Relaxed structures from a DFT study of As on Mo's site in MoS2 (R3m)

They can include metastable forms and reference structures, such as a clean host or a free molecule. Learned potentials proposed many of the starting structures, and made any amorphous part.

A periodic cell (AsMo15S32, charge -2, net moment 1 μB), relaxed in HSE06:
48
Lattice="6.3508 -3.6667 -6.1949 0 7.3333 -6.1949 6.3508 3.6667 6.1949" pbc="T T T"
S 6.365 -1.733 -7.724
S 4.783 0.961 -7.749
S 7.948 0.961 -7.749
S 3.22 3.662 -7.746
S 6.365 3.68 -7.739
S 9.51 3.663 -7.746
S 1.685 6.381 -7.727
S 4.804 6.417 -7.74
S 7.927 6.416 -7.74
S 11.045 6.38 -7.728
Mo 4.751 -0.841 -6.197
Mo 3.212 1.853 -6.197
Mo 6.366 1.857 -6.199
Mo 9.52 1.853 -6.197
Mo 1.644 4.53 -6.196
Mo 4.791 4.588 -6.197
Mo 7.941 4.588 -6.197
Mo 6.366 7.321 -6.195
S 6.366 -1.73 -4.668
S 6.366 3.679 -4.657
S 1.687 6.378 -4.661
S 11.044 6.378 -4.661
S 4.784 0.961 -4.645
S 7.947 0.962 -4.646
S 3.222 3.661 -4.647
S 9.509 3.661 -4.647
S 4.805 6.414 -4.649
S 7.927 6.414 -4.649
S 3.189 1.842 -1.522
S 6.365 1.838 -1.526
S 9.541 1.842 -1.522
S 4.773 4.594 -1.53
S 7.957 4.594 -1.53
S 6.365 7.34 -1.525
Mo 3.267 0 0.001
Mo 9.465 0 0
Mo 1.63 2.826 -0.001
Mo 4.776 2.76 0.001
Mo 7.955 2.76 0.001
Mo 6.366 5.504 0.001
Mo 4.737 8.197 -0.002
As 6.367 10.956 0
S 3.188 1.842 1.523
S 6.365 1.838 1.53
S 9.543 1.842 1.521
S 4.772 4.595 1.533
S 7.959 4.594 1.533
S 6.365 7.341 1.523

A periodic cell (AsMo15S32, charge -3), relaxed in HSE06:
48
Lattice="6.3508 -3.6667 -6.1949 0 7.3333 -6.1949 6.3508 3.6667 6.1949" pbc="T T T"
S 6.351 -1.744 -7.774
S 4.771 0.94 -7.761
S 7.931 0.941 -7.761
S 3.2 3.66 -7.757
S 6.351 3.672 -7.76
S 9.501 3.661 -7.756
S 1.678 6.37 -7.779
S 4.782 6.41 -7.751
S 7.921 6.409 -7.75
S 11.024 6.371 -7.778
Mo 3.197 1.842 -6.216
Mo 6.351 1.848 -6.217
Mo 9.507 1.843 -6.215
Mo 4.779 4.577 -6.213
Mo 7.924 4.578 -6.213
Mo 6.352 7.313 -6.21
S 4.772 0.944 -4.668
S 7.93 0.944 -4.669
S 3.204 3.654 -4.669
S 6.351 3.667 -4.671
S 9.499 3.654 -4.668
S 4.785 6.406 -4.667
S 7.918 6.406 -4.666
S 6.351 -1.727 -4.642
S 1.687 6.361 -4.633
S 11.017 6.362 -4.633
S 3.174 1.832 -1.539
S 6.351 1.827 -1.542
S 9.527 1.831 -1.539
S 4.76 4.586 -1.548
S 7.941 4.586 -1.548
S 6.35 7.34 -1.54
Mo 3.242 -0.002 -0.013
Mo 9.461 -0.002 -0.012
Mo 1.617 2.8 -0.016
Mo 4.763 2.752 -0.015
Mo 7.94 2.752 -0.015
Mo 11.086 2.801 -0.016
Mo 6.352 5.498 -0.015
Mo 4.73 8.198 -0.014
Mo 7.973 8.198 -0.016
As 6.355 10.947 -0.028
S 3.172 1.833 1.507
S 6.351 1.829 1.515
S 9.53 1.834 1.507
S 4.758 4.587 1.516
S 7.945 4.587 1.516
S 6.351 7.339 1.508

A periodic cell (AsMo15S32, charge +1, net moment 2 μB), relaxed in DD-RSH-CAM:
48
Lattice="6.3508 -3.6667 -6.1949 0 7.3333 -6.1949 6.3508 3.6667 6.1949" pbc="T T T"
S 4.766 0.972 -7.753
S 7.942 0.973 -7.753
S 3.221 3.642 -7.756
S 9.486 3.641 -7.757
S 4.8 6.405 -7.755
S 7.907 6.405 -7.755
S 6.354 -1.713 -7.713
S 6.353 3.676 -7.734
S 1.654 6.361 -7.701
S 11.055 6.362 -7.703
As 6.356 -3.643 -6.204
Mo 4.746 -0.815 -6.198
Mo 7.964 -0.815 -6.198
Mo 3.19 1.842 -6.196
Mo 9.519 1.842 -6.197
Mo 6.355 1.851 -6.197
Mo 1.661 4.512 -6.199
Mo 11.048 4.512 -6.201
Mo 4.775 4.585 -6.196
Mo 7.934 4.585 -6.197
Mo 3.271 7.299 -6.197
Mo 6.355 7.323 -6.196
Mo 9.439 7.299 -6.2
S 6.355 -1.718 -4.69
S 6.355 3.677 -4.658
S 1.651 6.362 -4.698
S 11.055 6.36 -4.698
S 4.766 0.97 -4.639
S 7.943 0.971 -4.64
S 3.22 3.643 -4.637
S 9.489 3.643 -4.638
S 4.8 6.405 -4.636
S 7.91 6.405 -4.637
S 3.173 1.834 -1.521
S 6.354 1.833 -1.534
S 9.535 1.835 -1.523
S 4.766 4.58 -1.536
S 7.942 4.581 -1.536
S 6.354 7.327 -1.524
Mo 4.769 2.751 -0.001
Mo 7.94 2.751 -0.001
Mo 6.355 5.493 -0.001
S 3.174 1.835 1.519
S 6.355 1.832 1.534
S 9.535 1.834 1.517
S 4.766 4.58 1.536
S 7.943 4.58 1.535
S 6.353 7.331 1.515

A periodic cell (AsMo15S32, net moment 1 μB), relaxed in DD-RSH-CAM:
48
Lattice="6.3508 -3.6667 -6.1949 0 7.3333 -6.1949 6.3508 3.6667 6.1949" pbc="T T T"
S 3.227 3.642 -7.757
S 9.473 3.637 -7.756
S 7.902 6.404 -7.753
S 6.346 -1.73 -7.701
S 4.769 0.968 -7.75
S 7.94 0.954 -7.749
S 6.35 3.676 -7.733
S 1.651 6.358 -7.698
S 4.787 6.416 -7.742
S 11.043 6.355 -7.697
Mo 4.75 -0.826 -6.195
Mo 3.196 1.845 -6.195
Mo 6.355 1.848 -6.196
Mo 9.51 1.84 -6.194
Mo 1.678 4.52 -6.197
Mo 11.026 4.512 -6.198
Mo 4.771 4.585 -6.196
Mo 7.929 4.583 -6.195
Mo 6.354 7.31 -6.193
Mo 9.428 7.309 -6.197
S 6.345 -1.737 -4.701
S 6.35 3.676 -4.658
S 1.646 6.359 -4.7
S 11.044 6.356 -4.704
S 4.77 0.968 -4.64
S 7.939 0.954 -4.64
S 3.228 3.642 -4.635
S 9.475 3.638 -4.634
S 4.786 6.414 -4.646
S 7.905 6.404 -4.635
S 3.189 1.84 -1.53
S 6.356 1.832 -1.521
S 9.532 1.829 -1.52
S 4.765 4.589 -1.53
S 7.944 4.588 -1.53
S 6.35 7.344 -1.513
As 0.031 0.022 -0.019
Mo 3.254 0.009 0
Mo 1.627 2.819 0
Mo 4.764 2.757 0.003
Mo 7.95 2.755 0.002
Mo 6.357 5.499 0.002
S 3.188 1.839 1.534
S 6.358 1.831 1.526
S 9.533 1.828 1.521
S 4.765 4.589 1.537
S 7.947 4.588 1.535
S 6.35 7.348 1.511

A periodic cell (AsMo15S32, charge -1), relaxed in DD-RSH-CAM:
48
Lattice="6.3508 -3.6667 -6.1949 0 7.3333 -6.1949 6.3508 3.6667 6.1949" pbc="T T T"
S 4.781 0.971 -7.752
S 7.949 0.971 -7.753
S 6.365 -1.736 -7.689
S 3.226 3.656 -7.749
S 6.364 3.68 -7.736
S 9.503 3.657 -7.75
S 1.675 6.381 -7.691
S 4.81 6.415 -7.743
S 7.92 6.416 -7.743
S 11.056 6.381 -7.694
Mo 4.752 -0.827 -6.197
Mo 7.98 -0.826 -6.197
Mo 3.212 1.853 -6.195
Mo 6.366 1.857 -6.198
Mo 9.519 1.854 -6.196
Mo 1.652 4.522 -6.197
Mo 4.79 4.588 -6.198
Mo 7.941 4.589 -6.198
Mo 3.275 7.325 -6.194
Mo 6.366 7.32 -6.195
Mo 9.458 7.324 -6.196
S 6.366 -1.738 -4.707
S 6.366 3.681 -4.658
S 1.673 6.383 -4.7
S 11.057 6.382 -4.7
S 4.783 0.97 -4.639
S 7.948 0.971 -4.64
S 3.228 3.657 -4.643
S 9.503 3.657 -4.644
S 4.81 6.413 -4.648
S 7.922 6.413 -4.648
S 3.189 1.842 -1.52
S 6.364 1.839 -1.524
S 9.541 1.842 -1.52
S 4.772 4.593 -1.529
S 7.958 4.593 -1.529
S 6.365 7.334 -1.525
Mo 4.774 2.759 0.002
Mo 7.957 2.759 0.002
Mo 6.366 5.501 0.002
Mo 4.728 8.189 -0.003
As 6.367 10.967 0.003
S 3.188 1.842 1.522
S 6.366 1.838 1.529
S 9.542 1.842 1.521
S 4.771 4.594 1.534
S 7.96 4.593 1.534
S 6.365 7.336 1.522

A periodic cell (AsMo15S32, charge -2, net moment 1 μB), relaxed in DD-RSH-CAM:
48
Lattice="6.3508 -3.6667 -6.1949 0 7.3333 -6.1949 6.3508 3.6667 6.1949" pbc="T T T"
S 4.785 0.963 -7.75
S 7.945 0.963 -7.75
S 6.365 -1.726 -7.727
S 3.222 3.662 -7.746
S 6.364 3.681 -7.741
S 9.507 3.663 -7.746
S 1.69 6.376 -7.733
S 4.805 6.416 -7.741
S 7.926 6.415 -7.741
S 11.04 6.376 -7.734
Mo 4.755 -0.838 -6.196
Mo 7.976 -0.838 -6.196
Mo 3.213 1.852 -6.197
Mo 6.366 1.859 -6.199
Mo 9.519 1.853 -6.197
Mo 1.648 4.534 -6.197
Mo 4.793 4.588 -6.197
Mo 7.939 4.588 -6.197
Mo 3.266 7.326 -6.194
Mo 6.366 7.32 -6.195
Mo 9.466 7.326 -6.194
S 6.366 -1.723 -4.666
S 6.366 3.681 -4.654
S 1.691 6.375 -4.654
S 11.04 6.375 -4.655
S 4.787 0.963 -4.643
S 7.945 0.964 -4.644
S 3.224 3.661 -4.647
S 9.507 3.661 -4.647
S 4.806 6.414 -4.648
S 7.926 6.413 -4.647
S 3.185 1.839 -1.521
S 6.365 1.837 -1.525
S 9.544 1.839 -1.521
S 4.773 4.594 -1.53
S 7.957 4.594 -1.53
S 6.365 7.345 -1.525
Mo 4.774 2.759 0.001
Mo 7.957 2.759 0.001
Mo 6.366 5.506 0.001
Mo 4.733 8.201 -0.002
As 6.367 10.959 0.002
S 3.185 1.839 1.521
S 6.366 1.838 1.528
S 9.545 1.839 1.52
S 4.772 4.595 1.532
S 7.959 4.594 1.532
S 6.365 7.346 1.522

A periodic cell (AsMo15S32, charge -3), relaxed in DD-RSH-CAM:
48
Lattice="6.3508 -3.6667 -6.1949 0 7.3333 -6.1949 6.3508 3.6667 6.1949" pbc="T T T"
S 6.35 -1.745 -7.772
S 4.774 0.942 -7.766
S 7.928 0.943 -7.765
S 3.203 3.66 -7.759
S 6.351 3.674 -7.765
S 9.499 3.662 -7.757
S 1.684 6.368 -7.779
S 4.784 6.409 -7.754
S 7.919 6.408 -7.754
S 11.018 6.369 -7.778
Mo 4.742 -0.86 -6.211
Mo 3.2 1.843 -6.217
Mo 9.504 1.844 -6.217
Mo 6.351 1.852 -6.219
Mo 1.627 4.536 -6.21
Mo 11.076 4.536 -6.209
Mo 4.782 4.577 -6.214
Mo 7.921 4.577 -6.213
Mo 3.245 7.321 -6.206
Mo 6.352 7.309 -6.209
Mo 9.457 7.321 -6.205
S 4.776 0.948 -4.666
S 7.926 0.948 -4.667
S 3.206 3.655 -4.668
S 6.351 3.669 -4.668
S 9.496 3.655 -4.667
S 4.787 6.403 -4.663
S 7.916 6.403 -4.661
S 6.351 -1.722 -4.642
S 1.689 6.361 -4.63
S 11.016 6.362 -4.631
S 3.17 1.828 -1.537
S 6.35 1.825 -1.542
S 9.531 1.827 -1.536
S 4.76 4.585 -1.547
S 7.941 4.585 -1.548
S 6.35 7.345 -1.539
Mo 4.762 2.749 -0.016
Mo 7.941 2.749 -0.016
Mo 1.61 2.806 -0.016
Mo 6.352 5.5 -0.016
As 6.356 10.952 -0.024
S 3.169 1.83 1.505
S 6.351 1.828 1.514
S 9.533 1.831 1.505
S 4.758 4.586 1.514
S 7.945 4.587 1.514
S 6.351 7.343 1.508
